Relaxed structures: OsSbTe

Films of OsSbTe were cut with (001), (010), (100) or (110) faces. Each has the bulk's composition, and bare surfaces. The in-plane lattice was held at the bulk's, and all atoms relaxed.

The (001) surface of OsSbTe (P21/c), 9.2 Å film, relaxed in r2SCAN:
18
Lattice="6.6642 0 0 0 6.5639 0 0 0 20.7798" pbc="T T F"
Te 3.869 4.169 6.801
Sb 0.755 5.594 6.784
Os 6.251 3.358 7.297
Te 5.379 0.921 7.651
Os 2.968 6.476 7.686
Sb 1.91 2.336 7.988
Sb 5.993 4.247 9.678
Te 2.437 5.676 10.008
Os 4.862 0.012 10.118
Os 1.611 3.294 10.662
Te 4.036 2.394 10.772
Sb 0.48 0.965 11.102
Sb 4.563 5.618 12.791
Os 3.505 3.194 13.093
Te 1.094 4.203 13.129
Os 0.223 0.076 13.483
Te 2.605 0.887 13.979
Sb 5.718 2.312 13.996

The (001) surface of OsSbTe (P21/c), 9.2 Å film, relaxed in PBEsol:
18
Lattice="6.6239 0 0 0 6.5269 0 0 0 20.7798" pbc="T T F"
Sb 0.78 5.556 6.819
Te 3.864 4.152 6.85
Os 6.233 3.336 7.307
Te 5.372 0.919 7.661
Os 2.982 6.443 7.716
Sb 1.912 2.316 8.024
Sb 5.968 4.23 9.682
Te 2.417 5.64 10.027
Os 4.833 0.011 10.11
Os 1.601 3.274 10.67
Te 4.017 2.377 10.753
Sb 0.466 0.967 11.098
Sb 4.522 5.579 12.756
Os 3.452 3.18 13.064
Te 1.062 4.183 13.119
Os 0.201 0.072 13.473
Te 2.57 0.889 13.93
Sb 5.654 2.293 13.961

The (010) surface of OsSbTe (P21/c), 9.8 Å film, relaxed in r2SCAN:
18
Lattice="6.7327 0.021 0 -2.6913 6.0966 0 0 0 21.364" pbc="T T F"
Te -1.086 5.094 6.405
Sb 3.005 2.403 6.486
Os 0.826 1.227 7.533
Os 3.334 4.808 7.55
Te 5.07 0.996 8.231
Sb 0.867 3.883 8.259
Te 1.743 0.929 9.832
Sb 4.251 3.916 9.768
Os 4.137 1.402 10.689
Os -0.095 4.715 10.675
Te 2.299 5.189 11.532
Sb -0.21 2.201 11.596
Sb 3.174 2.235 13.105
Te -1.029 5.122 13.133
Os 0.707 1.309 13.814
Os 3.215 4.891 13.831
Sb 1.037 3.715 14.878
Te 5.127 1.024 14.959

The (010) surface of OsSbTe (P21/c), 9.8 Å film, relaxed in PBEsol:
18
Lattice="6.6977 0.0014 0 -2.695 6.0509 0 0 0 21.364" pbc="T T F"
Te -1.091 5.054 6.418
Sb 2.97 2.376 6.512
Os 0.8 1.206 7.542
Os 3.304 4.772 7.558
Te 5.019 0.981 8.247
Sb 0.85 3.847 8.273
Te 1.714 0.92 9.838
Sb 4.23 3.865 9.758
Os 4.1 1.373 10.692
Os -0.097 4.679 10.672
Te 2.289 5.132 11.526
Sb -0.227 2.187 11.606
Sb 3.153 2.205 13.091
Te -1.017 5.071 13.117
Os 0.698 1.28 13.806
Os 3.203 4.847 13.822
Te 5.094 0.998 14.946
Sb 1.033 3.677 14.852

The (100) surface of OsSbTe (P21/c), 12.1 Å film, relaxed in r2SCAN:
24
Lattice="6.5639 0 0 0 6.7327 0 0 0 23.4104" pbc="T T F"
Sb 0.963 0.849 6.61
Sb 2.319 4.215 6.61
Os 0.081 3.133 7.39
Os 3.201 6.5 7.39
Te 4.196 2.195 7.601
Te 5.65 5.561 7.601
Te 0.904 2.374 9.646
Te 2.378 5.741 9.646
Os 3.307 1.429 10.008
Os 6.539 4.796 10.008
Sb 5.66 0.447 10.84
Sb 4.186 3.813 10.84
Sb 2.378 1.521 12.57
Sb 0.904 4.888 12.57
Os 0.025 0.539 13.402
Os 3.257 3.905 13.402
Te 5.66 2.96 13.764
Te 4.186 6.327 13.764
Te 2.368 3.139 15.809
Te 0.914 6.506 15.809
Os 6.483 2.201 16.02
Os 3.363 5.568 16.02
Sb 4.245 1.119 16.8
Sb 5.601 4.486 16.8

The (100) surface of OsSbTe (P21/c), 12.1 Å film, relaxed in PBEsol:
24
Lattice="6.5269 0 0 0 6.6977 0 0 0 23.4104" pbc="T T F"
Sb 0.968 0.882 6.673
Sb 2.296 4.231 6.673
Os 0.073 3.159 7.429
Os 3.19 6.508 7.429
Te 4.178 2.22 7.635
Te 5.612 5.569 7.635
Te 0.903 2.364 9.672
Te 2.36 5.713 9.672
Os 3.291 1.424 10.019
Os 6.499 4.773 10.019
Sb 5.621 0.444 10.849
Sb 4.169 3.792 10.849
Sb 2.357 1.514 12.561
Sb 0.906 4.863 12.561
Os 0.028 0.533 13.392
Os 3.235 3.882 13.392
Te 5.624 2.942 13.738
Te 4.167 6.291 13.738
Te 2.349 3.087 15.776
Te 0.915 6.436 15.776
Os 6.453 2.147 15.982
Os 3.337 5.496 15.982
Sb 4.231 1.075 16.737
Sb 5.559 4.424 16.737

The (110) surface of OsSbTe (P21/c), 8.9 Å film, relaxed in r2SCAN:
24
Lattice="6.7327 0.0143 0 -2.6913 8.9584 0 0 0 21.7098" pbc="T T F"
Te -0.966 8.195 6.437
Te -1.135 4.089 7.102
Os 1.266 7.627 7.604
Sb 1.007 1.942 7.701
Os 3.305 3.174 7.865
Sb 3.775 7.299 8.408
Sb 4.231 0.95 8.63
Os 4.856 5.051 9.5
Sb 0.43 6.388 9.664
Os -0.121 0.763 9.803
Te 2.422 4.178 9.977
Te 2.256 0.47 10.814
Te 5.796 3.011 10.896
Te 2.939 8.261 11.733
Os 1.44 2.703 11.907
Sb -1.802 6.037 12.046
Os 0.504 7.388 12.21
Sb 3.821 2.53 13.08
Sb 1.586 5.14 13.301
Os 4.748 0.307 13.845
Sb 0.312 1.524 14.009
Os 4.095 4.812 14.106
Te -0.237 8.336 14.608
Te -0.406 4.23 15.273

The (110) surface of OsSbTe (P21/c), 8.9 Å film, relaxed in PBEsol:
24
Lattice="6.6977 0.001 0 -2.695 8.9002 0 0 0 21.7098" pbc="T T F"
Te -0.943 8.146 6.48
Te -1.087 4.103 7.144
Os 1.266 7.572 7.624
Sb 1.033 1.949 7.725
Os 3.318 3.185 7.893
Sb 3.755 7.242 8.43
Sb 4.239 0.96 8.615
Os 4.816 5.007 9.51
Sb 0.413 6.349 9.669
Os -0.1 0.766 9.807
Te 2.387 4.152 10.001
Te 2.267 0.468 10.805
Te 5.736 2.972 10.905
Te 2.921 8.188 11.709
Os 1.406 2.673 11.903
Sb -1.802 5.99 12.04
Os 0.493 7.333 12.2
Sb 3.765 2.48 13.095
Sb 1.554 5.098 13.28
Os 4.686 0.255 13.817
Sb 0.273 1.49 13.984
Os 4.043 4.769 14.086
Te -0.302 8.236 14.566
Te -0.447 4.193 15.229
